Relaxed structures: MgBi2O6

In MgBi2O6, a fraction x of the Bi atoms was replaced by Sb. Every composition used one cell of 18 atoms with 4 of these sites, and the atoms and the lattice relaxed.

Mg2Bi3SbO12 (Cmm2), relaxed in PBEsol:
{"group": "Cmm2", "cell": {"a": 6.786, "b": 6.81, "c": 9.696}, "sites": [["Bi", "2a", 0, 0, 0.3341], ["Bi", "2a", 0, 0, 0.6721], ["Bi", "2b", 0, 0.5, 0.1621], ["Mg", "2a", 0, 0, 0.9967], ["Mg", "2b", 0, 0.5, 0.5034], ["O", "4d", 0.1911, 0, 0.1624], ["O", "4d", 0.1975, 0, 0.503], ["O", "4d", 0.2029, 0, 0.8364], ["O", "4e", 0, 0.3069, 0.9893], ["O", "4e", 0, 0.3088, 0.334], ["O", "4e", 0, 0.3123, 0.6745], ["Sb", "2b", 0, 0.5, 0.8324]]}

Mg2Bi3SbO12 (Cmm2), relaxed in r2SCAN+D3(BJ):
{"group": "Cmm2", "cell": {"a": 6.747, "b": 6.769, "c": 9.625}, "sites": [["Bi", "2a", 0, 0, 0.3341], ["Bi", "2a", 0, 0, 0.6723], ["Bi", "2b", 0, 0.5, 0.162], ["Mg", "2a", 0, 0, 0.9966], ["Mg", "2b", 0, 0.5, 0.5034], ["O", "4d", 0.1917, 0, 0.1628], ["O", "4d", 0.1975, 0, 0.503], ["O", "4d", 0.2035, 0, 0.8359], ["O", "4e", 0, 0.307, 0.9893], ["O", "4e", 0, 0.3081, 0.3337], ["O", "4e", 0, 0.3115, 0.6748], ["Sb", "2b", 0, 0.5, 0.8323]]}

MgBiSbO6 (P42nm), relaxed in PBEsol:
{"group": "P4_2nm", "cell": {"a": 4.767, "c": 9.552}, "sites": [["Bi", "2a", 0, 0, 0.6677], ["Mg", "2a", 0, 0, 0.9999], ["O", "4c", 0.1873, 0.8127, 0.1717], ["O", "4c", 0.1936, 0.8064, 0.4924], ["O", "4c", 0.2023, 0.7977, 0.8356], ["Sb", "2a", 0, 0, 0.3332]]}

MgBiSbO6 (P42nm), relaxed in r2SCAN+D3(BJ):
{"group": "P4_2nm", "cell": {"a": 4.74, "c": 9.489}, "sites": [["Bi", "2a", 0, 0, 0.6677], ["Mg", "2a", 0, 0, 0.9999], ["O", "4c", 0.1881, 0.8119, 0.1721], ["O", "4c", 0.1936, 0.8064, 0.4924], ["O", "4c", 0.203, 0.797, 0.8352], ["Sb", "2a", 0, 0, 0.3331]]}

Mg2BiSb3O12 (Cmm2), relaxed in PBEsol:
{"group": "Cmm2", "cell": {"a": 6.662, "b": 6.689, "c": 9.441}, "sites": [["Bi", "2a", 0, 0, 0.6668], ["Mg", "2a", 0, 0, 0.0029], ["Mg", "2b", 0, 0.5, 0.4968], ["O", "4d", 0.1941, 0, 0.4895], ["O", "4d", 0.198, 0, 0.1703], ["O", "4d", 0.2015, 0, 0.8383], ["O", "4e", 0, 0.3019, 0.3259], ["O", "4e", 0, 0.3101, 0.003], ["O", "4e", 0, 0.3132, 0.6728], ["Sb", "2a", 0, 0, 0.3278], ["Sb", "2b", 0, 0.5, 0.1683], ["Sb", "2b", 0, 0.5, 0.8381]]}

Mg2BiSb3O12 (Cmm2), relaxed in r2SCAN+D3(BJ):
{"group": "Cmm2", "cell": {"a": 6.623, "b": 6.65, "c": 9.376}, "sites": [["Bi", "2a", 0, 0, 0.6668], ["Mg", "2a", 0, 0, 0.0029], ["Mg", "2b", 0, 0.5, 0.4968], ["O", "4d", 0.1941, 0, 0.4894], ["O", "4d", 0.1988, 0, 0.1708], ["O", "4d", 0.2021, 0, 0.8379], ["O", "4e", 0, 0.3011, 0.3253], ["O", "4e", 0, 0.3102, 0.003], ["O", "4e", 0, 0.3124, 0.6732], ["Sb", "2a", 0, 0, 0.3277], ["Sb", "2b", 0, 0.5, 0.1683], ["Sb", "2b", 0, 0.5, 0.8381]]}

MgSb2O6 (P42/mnm), relaxed in r2SCAN:
{"group": "P4_2/mnm", "cell": {"a": 4.668, "c": 9.264}, "sites": [["Mg", "2a", 0, 0, 0], ["O", "4f", 0.1899, 0.8101, 0.5], ["O", "8j", 0.1984, 0.8016, 0.172], ["Sb", "4e", 0, 0, 0.3323]]}

MgSb2O6 (P42/mnm), relaxed in r2SCAN+D3(BJ):
{"group": "P4_2/mnm", "cell": {"a": 4.651, "c": 9.244}, "sites": [["Mg", "2a", 0, 0, 0], ["O", "4f", 0.1904, 0.8096, 0.5], ["O", "8j", 0.1984, 0.8016, 0.1718], ["Sb", "4e", 0, 0, 0.3324]]}
